Relaxed structures: YLuF6

In YLuF6, every Y atom was replaced by Sc or La. Each began in the structure of YLuF6, and the atoms and the lattice relaxed within its symmetry.

LaLuF6 (P2/m), held on the lattice of YLuF6, relaxed in PBEsol (GPAW) (doubtful):
{"group": "P2/m", "cell": {"a": 4.293, "b": 3.886, "c": 6.73, "beta": 90.0}, "sites": [["F", "1a", 0, 0, 0], ["F", "1f", 0, 0.5, 0.5], ["F", "2m", 0.3602, 0, 0.6529], ["F", "2n", 0.3625, 0.5, 0.1836], ["La", "1d", 0.5, 0, 0], ["Lu", "1h", 0.5, 0.5, 0.5]]}
